Relaxed structures: BeZn2STe2

Biaxial strain was applied to BeZn2STe2 in the (11-20) plane. Positive strain is tensile. Indices refer to the conventional cell of the ordered crystal (P63mc). The atoms and the rest of the lattice relaxed, so that the only stress is the imposed one.

BeZn2STe2 (P63mc), relaxed in PBEsol+D3(BJ) (VASP):
{"group": "P6_3mc", "cell": {"a": 3.963, "c": 19.622}, "sites": [["Be", "2b", "1/3", "2/3", 0.6787], ["S", "2b", "1/3", "2/3", 0.7846], ["Te", "2b", "1/3", "2/3", 0.1364], ["Te", "2b", "1/3", "2/3", 0.4508], ["Zn", "2b", "1/3", "2/3", 0.0056], ["Zn", "2b", "1/3", "2/3", 0.3189]]}

BeZn2STe2 (P63mc), -3% biaxial strain in the (11-20) plane, relaxed in HSE06 (our DFT code):
{"group": "Cmc2_1", "cell": {"a": 4.152, "b": 6.809, "c": 19.393}, "sites": [["Be", "4a", 0, 0.3319, 0.3214], ["S", "4a", 0, 0.3241, 0.215], ["Te", "4a", 0, 0.3187, 0.5483], ["Te", "4a", 0, 0.3298, 0.8626], ["Zn", "4a", 0, 0.3379, 0.6821], ["Zn", "4a", 0, 0.3392, 0.9956]]}

BeZn2STe2 (P63mc), -3% biaxial strain in the (11-20) plane, relaxed in PBEsol (our DFT code):
{"group": "Cmc2_1", "cell": {"a": 4.116, "b": 6.738, "c": 19.202}, "sites": [["Be", "4a", 0, 0.3308, 0.3217], ["S", "4a", 0, 0.3216, 0.2143], ["Te", "4a", 0, 0.3155, 0.5484], ["Te", "4a", 0, 0.3299, 0.8629], ["Zn", "4a", 0, 0.34, 0.682], ["Zn", "4a", 0, 0.342, 0.9957]]}

BeZn2STe2 (P63mc), -3% biaxial strain in the (11-20) plane, relaxed in r2SCAN (our DFT code):
{"group": "Cmc2_1", "cell": {"a": 4.146, "b": 6.797, "c": 19.337}, "sites": [["Be", "4a", 0, 0.3318, 0.3214], ["S", "4a", 0, 0.3235, 0.2144], ["Te", "4a", 0, 0.3178, 0.5482], ["Te", "4a", 0, 0.3296, 0.8633], ["Zn", "4a", 0, 0.3385, 0.6817], ["Zn", "4a", 0, 0.34, 0.996]]}

BeZn2STe2 (P63mc), -1.5% biaxial strain in the (11-20) plane, relaxed in HSE06 (our DFT code):
{"group": "Cmc2_1", "cell": {"a": 4.098, "b": 6.914, "c": 19.693}, "sites": [["Be", "4a", 0, 0.3328, 0.3212], ["S", "4a", 0, 0.3296, 0.2156], ["Te", "4a", 0, 0.3274, 0.5486], ["Te", "4a", 0, 0.3317, 0.8629], ["Zn", "4a", 0, 0.335, 0.6816], ["Zn", "4a", 0, 0.3353, 0.9951]]}

BeZn2STe2 (P63mc), -1.5% biaxial strain in the (11-20) plane, relaxed in PBEsol (our DFT code):
{"group": "Cmc2_1", "cell": {"a": 4.058, "b": 6.842, "c": 19.499}, "sites": [["Be", "4a", 0, 0.3327, 0.3215], ["S", "4a", 0, 0.3291, 0.215], ["Te", "4a", 0, 0.3267, 0.5486], ["Te", "4a", 0, 0.3313, 0.8633], ["Zn", "4a", 0, 0.3353, 0.6815], ["Zn", "4a", 0, 0.3357, 0.9951]]}

BeZn2STe2 (P63mc), -1.5% biaxial strain in the (11-20) plane, relaxed in r2SCAN (our DFT code):
{"group": "Cmc2_1", "cell": {"a": 4.091, "b": 6.902, "c": 19.636}, "sites": [["Be", "4a", 0, 0.333, 0.3212], ["S", "4a", 0, 0.3296, 0.2151], ["Te", "4a", 0, 0.3271, 0.5485], ["Te", "4a", 0, 0.3314, 0.8636], ["Zn", "4a", 0, 0.3351, 0.6812], ["Zn", "4a", 0, 0.3354, 0.9955]]}

BeZn2STe2 (P63mc), +1.5% biaxial strain in the (11-20) plane, relaxed in HSE06 (our DFT code):
{"group": "Cmc2_1", "cell": {"a": 4.015, "b": 7.125, "c": 20.292}, "sites": [["Be", "4a", 0, 0.3332, 0.8207], ["S", "4a", 0, 0.3356, 0.7167], ["Te", "4a", 0, 0.335, 0.3634], ["Te", "4a", 0, 0.3376, 0.0489], ["Zn", "4a", 0, 0.3323, 0.1808], ["Zn", "4a", 0, 0.3325, 0.4945]]}

BeZn2STe2 (P63mc), +1.5% biaxial strain in the (11-20) plane, relaxed in PBEsol (our DFT code):
{"group": "Cmc2_1", "cell": {"a": 3.971, "b": 7.05, "c": 20.093}, "sites": [["Be", "4a", 0, 0.3337, 0.821], ["S", "4a", 0, 0.3361, 0.7161], ["Te", "4a", 0, 0.335, 0.3639], ["Te", "4a", 0, 0.3377, 0.0489], ["Zn", "4a", 0, 0.3321, 0.1806], ["Zn", "4a", 0, 0.3326, 0.4945]]}

BeZn2STe2 (P63mc), +1.5% biaxial strain in the (11-20) plane, relaxed in r2SCAN (our DFT code):
{"group": "Cmc2_1", "cell": {"a": 4.007, "b": 7.112, "c": 20.235}, "sites": [["Be", "4a", 0, 0.3333, 0.8207], ["S", "4a", 0, 0.3358, 0.7161], ["Te", "4a", 0, 0.335, 0.3642], ["Te", "4a", 0, 0.3377, 0.0488], ["Zn", "4a", 0, 0.3321, 0.1804], ["Zn", "4a", 0, 0.3324, 0.4949]]}

BeZn2STe2 (P63mc), +3% biaxial strain in the (11-20) plane, relaxed in HSE06 (our DFT code):
{"group": "Cmc2_1", "cell": {"a": 3.983, "b": 7.23, "c": 20.592}, "sites": [["Be", "4a", 0, 0.3324, 0.8205], ["S", "4a", 0, 0.337, 0.7172], ["Te", "4a", 0, 0.3366, 0.3635], ["Te", "4a", 0, 0.3407, 0.0489], ["Zn", "4a", 0, 0.3313, 0.1806], ["Zn", "4a", 0, 0.3324, 0.4944]]}

BeZn2STe2 (P63mc), +3% biaxial strain in the (11-20) plane, relaxed in PBEsol (our DFT code):
{"group": "Cmc2_1", "cell": {"a": 3.938, "b": 7.155, "c": 20.39}, "sites": [["Be", "4a", 0, 0.3332, 0.8208], ["S", "4a", 0, 0.3376, 0.7165], ["Te", "4a", 0, 0.3368, 0.3641], ["Te", "4a", 0, 0.341, 0.049], ["Zn", "4a", 0, 0.3315, 0.1803], ["Zn", "4a", 0, 0.3324, 0.4944]]}

BeZn2STe2 (P63mc), +3% biaxial strain in the (11-20) plane, relaxed in r2SCAN (our DFT code):
{"group": "Cmc2_1", "cell": {"a": 3.976, "b": 7.217, "c": 20.534}, "sites": [["Be", "4a", 0, 0.3324, 0.8205], ["S", "4a", 0, 0.337, 0.7166], ["Te", "4a", 0, 0.3368, 0.3643], ["Te", "4a", 0, 0.3409, 0.0488], ["Zn", "4a", 0, 0.3311, 0.1801], ["Zn", "4a", 0, 0.3322, 0.4947]]}

BeZn2STe2 (P63mc), +3% biaxial strain in the (11-20) plane, relaxed in PBEsol+D3(BJ) (VASP):
{"group": "Cmc2_1", "cell": {"a": 3.888, "b": 7.071, "c": 20.212}, "sites": [["Be", "4a", 0, 0.3343, 0.8208], ["S", "4a", 0, 0.3388, 0.7164], ["Te", "4a", 0, 0.3365, 0.3642], ["Te", "4a", 0, 0.3418, 0.0494], ["Zn", "4a", 0, 0.3315, 0.1803], ["Zn", "4a", 0, 0.3321, 0.4939]]}

BeZn2STe2 (P63mc), +3% biaxial strain in the (11-20) plane, other dimensions held, relaxed in HSE06 (our DFT code):
{"group": "Cmc2_1", "cell": {"a": 4.053, "b": 7.23, "c": 20.592}, "sites": [["Be", "4a", 0, 0.3325, 0.8205], ["S", "4a", 0, 0.3355, 0.717], ["Te", "4a", 0, 0.3355, 0.3634], ["Te", "4a", 0, 0.338, 0.0486], ["Zn", "4a", 0, 0.3317, 0.1808], ["Zn", "4a", 0, 0.3327, 0.4948]]}

BeZn2STe2 (P63mc), +3% biaxial strain in the (11-20) plane, other dimensions held, relaxed in PBEsol (our DFT code):
{"group": "Cmc2_1", "cell": {"a": 4.01, "b": 7.155, "c": 20.39}, "sites": [["Be", "4a", 0, 0.3329, 0.8208], ["S", "4a", 0, 0.3358, 0.7164], ["Te", "4a", 0, 0.3356, 0.364], ["Te", "4a", 0, 0.3381, 0.0486], ["Zn", "4a", 0, 0.3319, 0.1804], ["Zn", "4a", 0, 0.3327, 0.4948]]}

BeZn2STe2 (P63mc), +3% biaxial strain in the (11-20) plane, other dimensions held, relaxed in r2SCAN (our DFT code):
{"group": "Cmc2_1", "cell": {"a": 4.045, "b": 7.217, "c": 20.534}, "sites": [["Be", "4a", 0, 0.3324, 0.8205], ["S", "4a", 0, 0.3355, 0.7164], ["Te", "4a", 0, 0.3356, 0.3642], ["Te", "4a", 0, 0.3381, 0.0485], ["Zn", "4a", 0, 0.3316, 0.1802], ["Zn", "4a", 0, 0.3325, 0.4951]]}
